Tetragonal Ga7FeN from first principles

Ga7FeN was built from Fe8N (I4/mmm) by replacing 87.5% of the Fe by Ga in an ordered pattern.

How was it computed?
The geometry is from PBEsol (VASP, 520 eV cutoff) under symmetry constraints. Single-point runs followed with the hybrid HSE06 (VASP) and r2SCAN (VASP). Values from the machine-learned potential SevenNet-0 follow a separate relaxation.

Computing times, on virtual CPUs of a shared AMD EPYC server
Method | k-points | One run
PBEsol (VASP) | 8×8×8 | not given
r2SCAN (VASP) | 8×8×8 | not given
HSE06 (VASP) | 4×4×4 | not given
SevenNet-0 | n/a | under 1 s on 1 CPU
PBEsol+DMFT (w2dynamics) | 8×8×8 | 8.5 min on 8 CPUs
One run is the wall time to compute the 9-atom cell from scratch, at fixed geometry with those k-points, plus any analysis of its bands, orbitals and charges, which differs between methods. DMFT's k-points and times are for primitive cells, which can have fewer atoms, and one run covers its bands and all the iterations of its loop.

The cell's proportions changed by 23% as it relaxed. A machine-learned potential finds that this structure, once disturbed, distorts and gains at least 150 meV per atom. The density of states is a broadened average over interpolated bands, and can be 20% or more from the value at the Fermi level itself. The spins were started parallel, and another order may lie lower.

Where are the atoms?
Tetragonal, I4mm (No. 107), with a = 6.772 Å, c = 6.061 Å
N 2a (0, 0, 0.013)
Ga 4b (0, 1/2, 0.235), 2a (0, 0, 0.323), 8c (0.264, 0.264, 0.497)
Fe 2a (0, 0, 0.705)

What is known of its stability?
At 0 K, SevenNet-0 finds it unstable, with imaginary vibration at the zone centre (down to 131i cm⁻¹). In PBEsol it is unstable against its elements.

What does the calculation predict?
Property | Method and value
Formation energy (eV/atom) | PBEsol gives 0.176, SevenNet-0 gives 0.123
Spin moment per atom (μB) | PBEsol gives 0.27, HSE06 gives 0.36, r2SCAN gives 0.34
Volume per atom (Å³) | PBEsol gives 15.44, SevenNet-0 gives 14.87
Density of states within 0.4 eV of E_F (states/eV per atom) | PBEsol gives 0.56, r2SCAN gives 0.42

It has no band gap in PBEsol, and the states at the Fermi level are mainly Fe d and Ga p. OFR2 in the program VASP has no result, as it failed a test of convergence. Dynamical mean-field theory (PBEsol+DMFT in w2dynamics; U = 7.2 eV and J = 0.82 eV on Fe d; a static U of 6 eV on N p) describes the paramagnet at 600 K. Such results depend on U and J, and some true Mott insulators stay metals. The paramagnet is a metal whose carriers scatter strongly off the large moments of Fe, so no mass enhancement is given. It has unscreened d moments of up to 2.2 μB.